Relaxed structures: InGa2Al2N5

A uniaxial stress strained InGa2Al2N5 along [001]. Positive strain is tensile. Indices refer to the conventional cell of the ordered crystal (Cm). The atoms and the rest of the lattice relaxed, so that the only stress is the imposed one.

InGa2Al2N5 (Cm), +0.8% uniaxial strain along [001], relaxed in PBEsol (VASP):
{"group": "Cm", "cell": {"a": 16.722, "b": 3.195, "c": 4.567, "beta": 105.84}, "sites": [["Al", "2a", 0.1036, 0.5, 0.6008], ["Al", "2a", 0.2952, 0.5, 0.7967], ["Ga", "2a", 0.0048, 0, 0.0036], ["Ga", "2a", 0.1969, 0, 0.1955], ["In", "2a", 0.3997, 0, 0.3968], ["N", "2a", 0.0114, 0.5, 0.2546], ["N", "2a", 0.1003, 0, 0.8314], ["N", "2a", 0.2, 0.5, 0.4517], ["N", "2a", 0.2905, 0, 0.0186], ["N", "2a", 0.3976, 0.5, 0.7002]]}

InGa2Al2N5 (Cm), +1.6% uniaxial strain along [001], relaxed in PBEsol (VASP):
{"group": "Cm", "cell": {"a": 16.688, "b": 3.187, "c": 4.603, "beta": 106.01}, "sites": [["Al", "2a", 0.1035, 0.5, 0.6007], ["Al", "2a", 0.2952, 0.5, 0.7967], ["Ga", "2a", 0.0047, 0, 0.0036], ["Ga", "2a", 0.1969, 0, 0.1954], ["In", "2a", 0.3997, 0, 0.3972], ["N", "2a", 0.0114, 0.5, 0.2546], ["N", "2a", 0.1003, 0, 0.8315], ["N", "2a", 0.2001, 0.5, 0.4517], ["N", "2a", 0.2905, 0, 0.0189], ["N", "2a", 0.3976, 0.5, 0.6996]]}

InGa2Al2N5 (Cm), +2.4% uniaxial strain along [001], relaxed in PBEsol (VASP):
{"group": "Cm", "cell": {"a": 16.655, "b": 3.178, "c": 4.639, "beta": 106.17}, "sites": [["Al", "2a", 0.2047, 0, 0.2032], ["Al", "2a", 0.3965, 0, 0.3994], ["Ga", "2a", 0.3031, 0.5, 0.8047], ["Ga", "2a", 0.4953, 0.5, 0.9963], ["In", "2a", 0.1003, 0.5, 0.6025], ["N", "2a", 0.1024, 0, 0.3009], ["N", "2a", 0.2094, 0.5, 0.9809], ["N", "2a", 0.2999, 0, 0.5484], ["N", "2a", 0.3998, 0.5, 0.1683], ["N", "2a", 0.4886, 0, 0.7454]]}

InGa2Al2N5 (Cm), +2.4% uniaxial strain along [001], other dimensions held, relaxed in PBEsol (VASP):
{"group": "Cm", "cell": {"a": 16.787, "b": 3.204, "c": 4.639, "beta": 106.04}, "sites": [["Al", "2a", 0.1035, 0.5, 0.6003], ["Al", "2a", 0.2953, 0.5, 0.7968], ["Ga", "2a", 0.0047, 0, 0.0037], ["Ga", "2a", 0.197, 0, 0.1951], ["In", "2a", 0.3997, 0, 0.3977], ["N", "2a", 0.0113, 0.5, 0.2546], ["N", "2a", 0.1002, 0, 0.8317], ["N", "2a", 0.2001, 0.5, 0.4518], ["N", "2a", 0.2907, 0, 0.019], ["N", "2a", 0.3976, 0.5, 0.6992]]}
